Relaxed structures: Co2GeSi

The amount of Sb in Co2GeSi was varied, by putting it in place of one Si atom (next to 7 Co, 5 Ge and 1 Si) in cells of 32 and 16 atoms. In each cell the atoms and the lattice relaxed.

Co2GeSi (P21), relaxed in r2SCAN (our DFT code):
{"group": "P2_1", "cell": {"a": 4.484, "b": 4.477, "c": 8.967, "beta": 90.14}, "sites": [["Co", "2a", 0.1342, 0.8583, 0.3087], ["Co", "2a", 0.1493, 0.8587, 0.7998], ["Co", "2a", 0.3554, 0.1466, 0.5539], ["Co", "2a", 0.3626, 0.136, 0.0552], ["Ge", "2a", 0.1576, 0.6558, 0.0466], ["Ge", "2a", 0.3403, 0.3402, 0.299], ["Si", "2a", 0.1584, 0.6598, 0.5454], ["Si", "2a", 0.3419, 0.3445, 0.7918]]}

Co2GeSi (P21), relaxed in AM05 (VASP):
{"group": "P2_1", "cell": {"a": 4.477, "b": 4.47, "c": 8.949, "beta": 90.14}, "sites": [["Co", "2a", 0.1355, 0.8574, 0.3079], ["Co", "2a", 0.1503, 0.8571, 0.7994], ["Co", "2a", 0.3543, 0.1473, 0.5537], ["Co", "2a", 0.3612, 0.1379, 0.0541], ["Ge", "2a", 0.1574, 0.656, 0.0468], ["Ge", "2a", 0.3404, 0.3405, 0.2989], ["Si", "2a", 0.1583, 0.6594, 0.5454], ["Si", "2a", 0.3422, 0.3444, 0.7924]]}

Co2GeSi (P21), relaxed in r2SCAN+rVV10 (our DFT code):
{"group": "P2_1", "cell": {"a": 4.473, "b": 4.466, "c": 8.944, "beta": 90.14}, "sites": [["Co", "2a", 0.135, 0.8578, 0.3083], ["Co", "2a", 0.1496, 0.858, 0.7997], ["Co", "2a", 0.355, 0.1469, 0.5538], ["Co", "2a", 0.3619, 0.137, 0.0547], ["Ge", "2a", 0.1574, 0.656, 0.0467], ["Ge", "2a", 0.3405, 0.3403, 0.299], ["Si", "2a", 0.1583, 0.6595, 0.5455], ["Si", "2a", 0.3421, 0.3446, 0.7921]]}

Sb substituting for Si (next to 7 Co, 5 Ge and 1 Si) in Co2GeSi (P21), 12.5% Sb, relaxed in r2SCAN (our DFT code):
32
Lattice="-4.5075 4.5128 0.0009 4.5241 4.5294 -0.0187 4.5355 0.0262 -9.0835" pbc="T T T"
Ge 3.803 3.839 -8.645
Ge 3.848 8.312 -8.612
Co 2.876 1.69 -8.52
Co 2.917 6.172 -8.543
Co 0.692 5.164 -7.262
Si 1.56 2.985 -7.165
Si 6.067 2.984 -7.196
Co 5.202 5.182 -7.246
Ge 2.994 0.737 -6.362
Ge 2.998 5.259 -6.376
Co 3.929 2.905 -6.308
Co 3.94 7.445 -6.289
Co 6.141 3.878 -5.079
Co 1.64 3.876 -5.04
Si 0.738 6.065 -4.986
Si 5.274 6.088 -5.01
Si -0.704 3.823 -4.159
Si 3.859 3.789 -4.219
Co 2.93 6.197 -4.15
Co 2.932 1.637 -4.078
Co 0.588 5.166 -2.865
Co 5.208 5.187 -2.912
Ge 1.537 7.547 -2.769
Ge 1.519 2.953 -2.739
Si -1.536 5.22 -1.916
Sb 2.983 5.232 -1.888
Co -0.624 2.996 -1.813
Co -0.626 7.344 -1.815
Co -2.881 3.917 -0.524
Ge 0.755 1.581 -0.375
Co 1.595 3.848 -0.404
Ge 0.679 6.071 -0.359

Sb substituting for Si (next to 7 Co, 5 Ge and 1 Si) in Co2GeSi (P21), 12.5% Sb, relaxed in PBEsol (our DFT code):
32
Lattice="-4.5032 4.5087 0.0006 4.5191 4.5247 -0.0181 4.5299 0.0255 -9.0672" pbc="T T T"
Ge 3.799 3.836 -8.63
Ge 3.843 8.306 -8.599
Co 2.879 1.682 -8.511
Co 2.915 6.162 -8.537
Si 1.559 2.985 -7.159
Si 6.062 2.983 -7.186
Co 0.693 5.164 -7.249
Co 5.199 5.18 -7.235
Ge 2.992 0.734 -6.353
Ge 2.996 5.253 -6.368
Co 3.921 2.903 -6.3
Co 3.934 7.438 -6.282
Co 6.133 3.873 -5.066
Co 1.636 3.872 -5.028
Si 0.737 6.058 -4.975
Si 5.268 6.08 -4.998
Si -0.704 3.818 -4.15
Si 3.851 3.786 -4.207
Co 2.929 1.632 -4.07
Co 2.929 6.187 -4.143
Co 0.588 5.164 -2.852
Co 5.205 5.183 -2.896
Ge 1.535 7.537 -2.758
Ge 1.519 2.951 -2.731
Si -1.537 5.217 -1.904
Sb 2.979 5.229 -1.882
Co -0.628 2.996 -1.81
Co -0.632 7.343 -1.815
Co -2.884 3.905 -0.515
Ge 0.751 1.578 -0.378
Co 1.591 3.843 -0.404
Ge 0.679 6.066 -0.364

Sb substituting for Si (next to 7 Co, 5 Ge and 1 Si) in Co2GeSi (P21), 12.5% Sb, relaxed in AM05 (VASP):
32
Lattice="-4.4997 4.504 -0.0008 4.5153 4.5195 -0.0159 4.5227 0.0244 -9.0525" pbc="T T T"
Ge 3.794 3.829 -8.615
Ge 3.835 8.297 -8.583
Co 2.879 1.673 -8.503
Co 2.911 6.151 -8.532
Si 1.556 2.978 -7.15
Si 6.057 2.977 -7.173
Co 0.692 5.162 -7.234
Co 5.194 5.176 -7.223
Ge 2.989 5.246 -6.357
Ge 2.985 0.732 -6.341
Co 3.912 2.903 -6.292
Co 3.924 7.431 -6.274
Co 6.122 3.866 -5.052
Co 1.627 3.865 -5.017
Si 0.732 6.054 -4.967
Si 5.258 6.075 -4.988
Si 3.846 3.784 -4.197
Co 2.929 1.626 -4.063
Si -0.703 3.816 -4.142
Co 2.929 6.176 -4.136
Co 5.202 5.179 -2.881
Co 0.589 5.163 -2.84
Ge 1.534 7.529 -2.754
Ge 1.518 2.947 -2.728
Si -1.538 5.211 -1.897
Sb 2.976 5.223 -1.879
Co -0.632 2.994 -1.811
Co -0.636 7.342 -1.818
Co -2.886 3.893 -0.507
Ge 0.75 1.574 -0.38
Co 1.589 3.837 -0.406
Ge 0.678 6.06 -0.368

Sb substituting for Si (next to 7 Co, 5 Ge and 1 Si) in Co2GeSi (P21), 12.5% Sb, relaxed in r2SCAN+rVV10 (our DFT code):
32
Lattice="-4.4961 4.501 0.001 4.5129 4.5178 -0.0191 4.5248 0.0264 -9.0551" pbc="T T T"
Ge 3.796 3.828 -8.618
Ge 3.839 8.291 -8.586
Co 2.875 1.68 -8.498
Co 2.913 6.151 -8.525
Si 6.054 2.976 -7.175
Co 0.693 5.155 -7.238
Co 5.191 5.171 -7.224
Si 1.557 2.977 -7.147
Ge 2.991 5.245 -6.358
Ge 2.987 0.734 -6.342
Co 3.915 2.901 -6.292
Co 3.927 7.428 -6.274
Co 6.125 3.867 -5.061
Co 1.634 3.866 -5.022
Si 0.735 6.051 -4.97
Si 5.26 6.074 -4.993
Si 3.85 3.782 -4.203
Co 2.927 1.631 -4.066
Si -0.701 3.815 -4.144
Co 2.926 6.179 -4.139
Co 5.199 5.177 -2.894
Co 0.59 5.157 -2.849
Ge 1.535 7.527 -2.759
Ge 1.517 2.946 -2.73
Si -1.534 5.208 -1.903
Sb 2.976 5.219 -1.881
Co -0.625 2.991 -1.809
Co -0.627 7.33 -1.813
Co -2.878 3.899 -0.515
Ge 0.751 1.575 -0.377
Co 1.589 3.836 -0.403
Ge 0.678 6.055 -0.362

Sb substituting for Si (next to 7 Co, 5 Ge and 1 Si) in Co2GeSi (P21), 25% Sb, relaxed in r2SCAN (our DFT code):
16
Lattice="-0.0125 -4.5528 0.0124 -4.5371 -0.0125 0.0156 0.0314 0.0247 -9.2558" pbc="T T T"
Ge -0.702 -0.721 -8.732
Co -1.623 -2.875 -8.624
Co -3.864 -3.908 -7.327
Si -2.975 -1.55 -7.287
Ge -1.539 -3.809 -6.466
Co -0.587 -1.627 -6.416
Co -2.892 -0.666 -5.17
Si -3.788 -2.992 -5.1
Si -0.68 -0.72 -4.341
Co -1.602 -2.848 -4.214
Co -3.917 -3.93 -3.032
Ge -3.055 -1.563 -2.837
Sb -1.572 -3.857 -1.901
Co -0.563 -1.635 -1.782
Co -2.954 -0.664 -0.363
Ge -3.833 -2.96 -0.233

Sb substituting for Si (next to 7 Co, 5 Ge and 1 Si) in Co2GeSi (P21), 25% Sb, relaxed in PBEsol (our DFT code):
16
Lattice="-0.013 -4.55 0.0134 -4.5332 -0.013 0.0161 0.0325 0.0269 -9.21" pbc="T T T"
Ge -0.703 -0.719 -8.694
Co -1.619 -2.877 -8.593
Co -3.858 -3.902 -7.295
Si -2.969 -1.546 -7.253
Ge -1.536 -3.809 -6.435
Co -0.588 -1.624 -6.386
Si -3.784 -2.992 -5.067
Co -2.892 -0.664 -5.133
Si -0.679 -0.72 -4.303
Co -1.595 -2.853 -4.19
Co -3.907 -3.918 -2.99
Ge -3.041 -1.559 -2.81
Sb -1.572 -3.848 -1.884
Co -0.575 -1.622 -1.789
Co -2.959 -0.673 -0.371
Ge -3.833 -2.963 -0.249

Sb substituting for Si (next to 7 Co, 5 Ge and 1 Si) in Co2GeSi (P21), 25% Sb, relaxed in AM05 (VASP):
16
Lattice="-0.0132 -4.5462 0.0129 -4.5319 -0.0131 0.0142 0.0289 0.026 -9.1826" pbc="T T T"
Ge -0.706 -0.72 -8.668
Co -1.62 -2.88 -8.577
Co -3.855 -3.898 -7.276
Si -2.97 -1.549 -7.232
Ge -1.539 -3.808 -6.416
Co -0.594 -1.62 -6.368
Si -3.788 -2.988 -5.051
Co -2.897 -0.666 -5.111
Si -0.678 -0.719 -4.282
Co -1.592 -2.858 -4.179
Co -3.903 -3.907 -2.966
Ge -3.038 -1.556 -2.803
Sb -1.572 -3.843 -1.878
Co -0.585 -1.614 -1.798
Co -2.959 -0.678 -0.378
Ge -3.833 -2.963 -0.261

Sb substituting for Si (next to 7 Co, 5 Ge and 1 Si) in Co2GeSi (P21), 25% Sb, relaxed in r2SCAN+rVV10 (our DFT code):
16
Lattice="-0.0138 -4.5426 0.0137 -4.5263 -0.0138 0.0171 0.0347 0.0275 -9.2117" pbc="T T T"
Ge -0.698 -0.719 -8.692
Co -1.615 -2.873 -8.59
Co -3.852 -3.897 -7.292
Si -2.965 -1.547 -7.252
Ge -1.534 -3.802 -6.433
Co -0.588 -1.619 -6.387
Si -3.779 -2.984 -5.07
Co -2.886 -0.664 -5.137
Si -0.675 -0.717 -4.31
Co -1.593 -2.845 -4.192
Co -3.902 -3.913 -2.998
Ge -3.04 -1.557 -2.816
Sb -1.57 -3.845 -1.886
Co -0.569 -1.623 -1.784
Co -2.951 -0.67 -0.367
Ge -3.827 -2.958 -0.24
